Tetragonal SrAlSeO2 from first principles

SrAlSeO2 was derived from SrFeSO2 (P4/mmm; itself made from SrFeO3 by substitution) by replacing Fe by Al, then replacing S by Se.

GPAW relaxed the cell in PBEsol, with GPAW's PBE PAW data sets, plane waves to 800 eV, Gaussian smearing of 0.1 eV. A copy was also relaxed with the machine-learned potential MACE-MPA-0.

Computing times, on virtual CPUs of a shared server
Method | k-points | One run
PBEsol (GPAW) | 9×9×8 | 1.8 min on 2 CPUs
LAK (VASP) | 9×9×8 | not given
MACE-MPA-0 | n/a | under 1 s on 1 CPU
One run is the wall time to compute the 5-atom cell from scratch, at fixed geometry with those k-points, plus any analysis of its bands, orbitals and charges, which differs between methods.

A machine-learned potential finds that this structure, once disturbed, distorts and gains at least 484 meV per atom. The density of states is a broadened average over interpolated bands, and can be 20% or more from the value at the Fermi level itself.

The crystal is tetragonal (P4/mmm). Its primitive cell in extended XYZ format, in Å:
5
Lattice="3.9677 0 0 0 3.9677 0 0 0 4.9237" pbc="T T T"
O 0 1.984 2.462
O 1.984 0 2.462
Se 1.984 1.984 0
Al 1.984 1.984 2.462
Sr 0 0 0

Formation energy (eV/atom): PBEsol gives −1.743, MACE-MPA-0 gives −1.889
Volume per atom (Å³): PBEsol gives 15.50, MACE-MPA-0 gives 15.77
Bulk modulus (GPa): MACE-MPA-0 gives 105
Density of states at E_F (states/eV per atom): PBEsol gives 0.81

It has no band gap in PBEsol, and the states at the Fermi level are mainly O p and Se p.

At 0 K, MACE-MPA-0 finds it unstable, with imaginary vibration at the zone centre (down to 94i cm⁻¹).